Computed properties of IrClBr3 (Cc)

This crystal was derived from PtClBr3 (Cc) by replacing Pt by Ir.

Method
The DFT code relaxed the cell in r2SCAN+D3(BJ), with the DFT code's soft PAW datasets, plane waves to 500 eV, Gaussian smearing of 0.1 eV. A copy was also relaxed with rVV10 and the hybrid HSE06+D3(BJ).

Computing times, on virtual CPUs of a shared Intel Xeon server
Method | k-points | One run
r2SCAN+D3(BJ) | 6×6×6 | 5.7 min on 12 CPUs
rVV10 | 6×6×6 | 2.8 min on 6 CPUs
r2SCAN | 6×6×6 | 3.4 min on 4 CPUs
HSE06+D3(BJ) | 6×6×6 | 8.6 min on 16 CPUs
One run is the wall time to compute the 10-atom cell from scratch, at fixed geometry with those k-points, plus any analysis of its bands, orbitals and charges, which differs between methods.

r2SCAN+D3(BJ) tends to overstate a metal's moments. r2SCAN+D3(BJ) often misses the gap of magnetic compounds like this one. The formation energy's elemental references include the Br2 molecule. HSE06+D3(BJ): In tests on layered crystals, this functional made a layer's own lattice about 1% too small, and put the layers about 3% too close. The density of states is a broadened average over interpolated bands, and can be 20% or more from the value at the Fermi level itself. The spins were started parallel, and another order may lie lower.

Structure
data_IrClBr3
_symmetry_space_group_name_H-M 'Cc'
_symmetry_Int_Tables_number 9
_cell_length_a 7.199
_cell_length_b 14.151
_cell_length_c 6.293
_cell_angle_alpha 90
_cell_angle_beta 124.75
_cell_angle_gamma 90
loop_
_atom_site_label
_atom_site_fract_x
_atom_site_fract_y
_atom_site_fract_z
Cl1 0.2346 0.178 0.0095
Br1 0.2709 0.4368 0.017
Br2 0.2511 0.3165 0.4908
Br3 0.2317 0.061 0.4798
Ir1 0.499 0.4326 0.4983

Properties
Formation energy (eV/atom): r2SCAN+D3(BJ) gives −0.526, HSE06+D3(BJ) gives −0.481
Spin moment per atom (μB): r2SCAN+D3(BJ) gives 0.20, rVV10 gives 0.11, HSE06+D3(BJ) gives 0.20
Volume per atom (Å³): r2SCAN+D3(BJ) gives 26.34, HSE06+D3(BJ) gives 25.88
Density of states at E_F (states/eV per atom): r2SCAN+D3(BJ) gives 0.57, rVV10 gives 1.04

It has no band gap in r2SCAN+D3(BJ), and the states at the Fermi level are mainly Br p and Ir d.

Stability
At 0 K, r2SCAN+D3(BJ) finds no imaginary vibration at the zone centre.